Relaxed structures: BaCO3

In BaCO3, one C atom in 8 was replaced by B or Ge. All runs used one cell of 40 atoms, in which the atoms and the lattice relaxed.

BaCO3 (P21/m), relaxed in HSE06:
{"group": "P2_1/m", "cell": {"a": 4.559, "b": 5.289, "c": 6.908, "beta": 107.67}, "sites": [["Ba", "2e", 0.1743, 0.75, 0.2712], ["C", "2e", 0.2373, 0.75, 0.7418], ["O", "2e", 0.0738, 0.75, 0.8638], ["O", "4f", 0.3111, 0.5402, 0.6762]]}

B substituting for C in BaCO3 (P21/m), 1 in 8, spin-polarized, relaxed in HSE06:
40
Lattice="-2.4828 5.2666 -6.5796 2.4828 5.2666 6.5796 6.7133 0 -6.6113" pbc="T T T"
Ba 4.45 5.251 -11.394
O 4.229 4.139 -8.713
O 4.229 6.362 -8.713
C 3.747 5.251 -8.292
O 2.73 5.251 -7.507
O 1.463 2.643 -5.699
O 6.068 2.619 -5.714
O 1.463 7.859 -5.699
O 6.068 7.883 -5.714
C 0.465 2.63 -4.888
C 5.073 2.62 -4.901
Ba 6.936 5.251 -4.859
C 0.465 7.872 -4.888
C 5.073 7.882 -4.901
Ba 2.338 5.251 -4.825
O 4.6 1.512 -4.466
O 4.606 3.731 -4.465
O 4.606 6.771 -4.465
O 4.6 8.99 -4.466
O -0.009 3.734 -4.445
O -0.009 6.767 -4.445
O 2.117 4.142 -2.172
O 6.827 4.174 -2.191
O 6.827 6.328 -2.191
O 2.117 6.36 -2.172
O 2.125 1.094 -2.131
O 2.125 9.407 -2.131
Ba -0.192 2.629 -1.785
Ba 4.334 2.62 -1.805
Ba -0.192 7.873 -1.785
Ba 4.334 7.881 -1.805
C 1.653 5.251 -1.732
B 6.177 5.251 -1.644
O 0.664 5.251 -0.912
O 5.1 5.251 -0.872
Ba 4.808 5.251 1.743
O 2.482 3.72 2.115
O 2.482 6.781 2.115
C 4.139 5.251 4.886
O 3.149 5.251 5.702

B substituting for C in BaCO3 (P21/m), 1 in 8, spin-polarized, relaxed in PBEsol:
40
Lattice="-2.4112 5.2565 -6.4774 2.4112 5.2565 6.4774 6.6455 0 -6.5567" pbc="T T T"
Ba 4.428 5.241 -11.266
O 4.224 4.125 -8.626
O 4.224 6.356 -8.626
C 3.735 5.241 -8.202
O 2.707 5.241 -7.418
O 6.037 2.607 -5.654
O 6.037 7.874 -5.654
O 1.491 2.619 -5.635
O 1.491 7.863 -5.635
C 5.016 2.613 -4.858
C 5.016 7.868 -4.858
C 0.482 2.612 -4.825
Ba 2.305 5.241 -4.766
Ba 6.831 5.241 -4.79
C 0.482 7.87 -4.825
O 4.516 3.733 -4.459
O 4.516 6.748 -4.459
O 4.55 1.498 -4.401
O 0 3.727 -4.389
O 0 6.754 -4.389
O 4.55 8.983 -4.401
O 2.103 4.124 -2.157
O 6.687 4.068 -2.211
O 2.103 6.358 -2.157
O 6.687 6.413 -2.211
O 2.111 1.103 -2.121
O 2.111 9.378 -2.121
Ba -0.2 2.608 -1.752
Ba 4.319 2.638 -1.814
Ba 4.319 7.843 -1.814
Ba -0.2 7.873 -1.752
C 1.63 5.241 -1.713
B 6.184 5.241 -1.718
O 0.631 5.241 -0.891
O 5.118 5.241 -0.864
Ba 4.735 5.241 1.722
O 2.423 3.734 2.085
O 2.423 6.748 2.085
C 4.048 5.241 4.793
O 3.043 5.241 5.609

B substituting for C in BaCO3 (P21/m), 1 in 8, spin-polarized, relaxed in r2SCAN:
40
Lattice="-2.3735 5.2876 -6.4667 2.3735 5.2876 6.4667 6.7836 0 -6.6359" pbc="T T T"
Ba 4.567 5.272 -11.337
O 4.376 4.157 -8.663
O 4.376 6.386 -8.663
C 3.884 5.272 -8.246
O 2.85 5.272 -7.473
O 1.517 2.637 -5.654
O 6.112 2.626 -5.729
O 1.517 7.906 -5.654
O 6.112 7.917 -5.729
C 5.098 2.629 -4.928
Ba 6.936 5.272 -4.902
C 5.098 7.914 -4.928
C 0.508 2.633 -4.846
Ba 2.36 5.272 -4.809
C 0.508 7.911 -4.846
O 4.623 1.516 -4.487
O 4.613 3.746 -4.51
O 4.613 6.797 -4.51
O 4.623 9.027 -4.487
O 0.03 3.747 -4.412
O 0.03 6.797 -4.412
O 6.829 4.147 -2.245
O 2.17 4.157 -2.169
O 2.17 6.386 -2.169
O 6.829 6.396 -2.245
O 2.172 1.099 -2.126
O 2.172 9.444 -2.126
Ba 4.386 2.631 -1.853
Ba 4.386 7.912 -1.853
Ba -0.137 2.639 -1.753
Ba -0.137 7.905 -1.753
C 1.7 5.272 -1.729
B 6.243 5.272 -1.732
O 0.702 5.272 -0.91
O 5.161 5.272 -0.942
Ba 4.732 5.272 1.663
O 2.407 3.74 2.051
O 2.407 6.804 2.051
C 4.068 5.272 4.773
O 3.061 5.272 5.578

Ge substituting for C in BaCO3 (P21/m), 1 in 8, relaxed in HSE06:
40
Lattice="-2.4294 5.383 -6.6132 2.4294 5.383 6.6132 6.6806 0 -6.689" pbc="T T T"
Ba 4.454 5.367 -11.474
O 4.227 4.26 -8.774
O 4.227 6.474 -8.774
C 3.748 5.367 -8.355
O 2.723 5.367 -7.573
O 1.484 2.75 -5.75
O 6.014 2.663 -5.811
O 1.484 7.984 -5.75
O 6.014 8.071 -5.811
C 5.041 2.684 -4.974
Ba 6.938 5.367 -4.981
C 5.041 8.05 -4.974
C 0.494 2.714 -4.936
Ba 2.353 5.367 -4.869
C 0.494 8.02 -4.936
O 4.572 1.576 -4.513
O 0.004 3.811 -4.48
O 4.582 3.801 -4.549
O 0.004 6.923 -4.48
O 4.582 6.933 -4.549
O 4.572 9.158 -4.513
O 6.765 3.924 -2.391
O 6.765 6.81 -2.391
O 2.175 4.257 -2.216
O 2.175 6.477 -2.216
O 2.049 1.093 -2.068
O 2.049 9.641 -2.068
Ba 4.318 2.587 -1.827
Ba -0.168 2.77 -1.811
C 1.725 5.367 -1.765
Ba -0.168 7.963 -1.811
Ba 4.318 8.147 -1.827
Ge 6.276 5.367 -1.692
O 0.751 5.367 -0.921
O 4.936 5.367 -0.681
Ba 4.723 5.367 1.874
O 2.473 3.763 2.097
O 2.473 6.971 2.097
C 3.978 5.367 4.955
O 2.941 5.367 5.71

Ge substituting for C in BaCO3 (P21/m), 1 in 8, relaxed in PBEsol:
40
Lattice="-2.3453 5.3374 -6.4704 2.3453 5.3374 6.4704 6.6942 0 -6.6343" pbc="T T T"
Ba 4.515 5.321 -11.308
O 4.295 4.205 -8.663
O 4.295 6.437 -8.663
C 3.807 5.321 -8.246
O 2.764 5.321 -7.47
O 6.04 2.64 -5.761
O 6.04 8.003 -5.761
O 1.549 2.701 -5.648
O 1.549 7.942 -5.648
Ba 6.907 5.321 -4.954
C 5.045 2.659 -4.933
C 5.045 7.984 -4.933
C 0.536 2.682 -4.846
Ba 2.361 5.321 -4.808
C 0.536 7.961 -4.846
O 4.565 1.54 -4.481
O 4.575 3.783 -4.508
O 4.575 6.86 -4.508
O 4.565 9.102 -4.481
O 0.04 3.796 -4.408
O 0.04 6.847 -4.408
O 6.741 3.869 -2.429
O 6.741 6.774 -2.429
O 2.189 4.203 -2.207
O 2.189 6.44 -2.207
O 2.075 1.101 -2.044
O 2.075 9.541 -2.044
Ba 4.321 2.576 -1.84
Ba -0.124 2.741 -1.771
C 1.733 5.321 -1.755
Ba -0.124 7.902 -1.771
Ba 4.321 8.067 -1.84
Ge 6.253 5.321 -1.715
O 0.744 5.321 -0.913
O 4.864 5.321 -0.747
Ba 4.653 5.321 1.797
O 2.413 3.75 2.055
O 2.413 6.893 2.055
C 3.909 5.321 4.829
O 2.848 5.321 5.57

Ge substituting for C in BaCO3 (P21/m), 1 in 8, relaxed in r2SCAN:
40
Lattice="-2.3237 5.379 -6.4835 2.3237 5.379 6.4835 6.7899 0 -6.7048" pbc="T T T"
Ba 4.613 5.363 -11.383
O 4.401 4.25 -8.704
O 4.401 6.476 -8.704
C 3.912 5.363 -8.292
O 2.867 5.363 -7.524
O 6.09 2.657 -5.819
O 6.09 8.069 -5.819
O 1.564 2.713 -5.675
O 1.564 8.013 -5.675
C 5.097 2.676 -4.994
Ba 6.975 5.363 -5.027
C 5.097 8.05 -4.994
C 0.551 2.7 -4.877
Ba 2.396 5.363 -4.85
C 0.551 8.026 -4.877
O 4.627 3.797 -4.574
O 4.627 6.928 -4.574
O 4.62 1.562 -4.541
O 4.62 9.164 -4.541
O 0.057 3.812 -4.446
O 0.057 6.913 -4.446
O 6.818 3.918 -2.468
O 6.818 6.808 -2.468
O 2.231 4.248 -2.22
O 2.231 6.478 -2.22
O 2.119 1.098 -2.049
O 2.119 9.628 -2.049
Ba 4.381 2.598 -1.87
Ba 4.381 8.128 -1.87
Ba -0.099 2.758 -1.772
C 1.775 5.363 -1.77
Ge 6.329 5.363 -1.759
Ba -0.099 7.968 -1.772
O 0.792 5.363 -0.926
O 4.948 5.363 -0.793
Ba 4.665 5.363 1.77
O 2.404 3.768 2.036
O 2.404 6.958 2.036
C 3.931 5.363 4.835
O 2.872 5.363 5.572
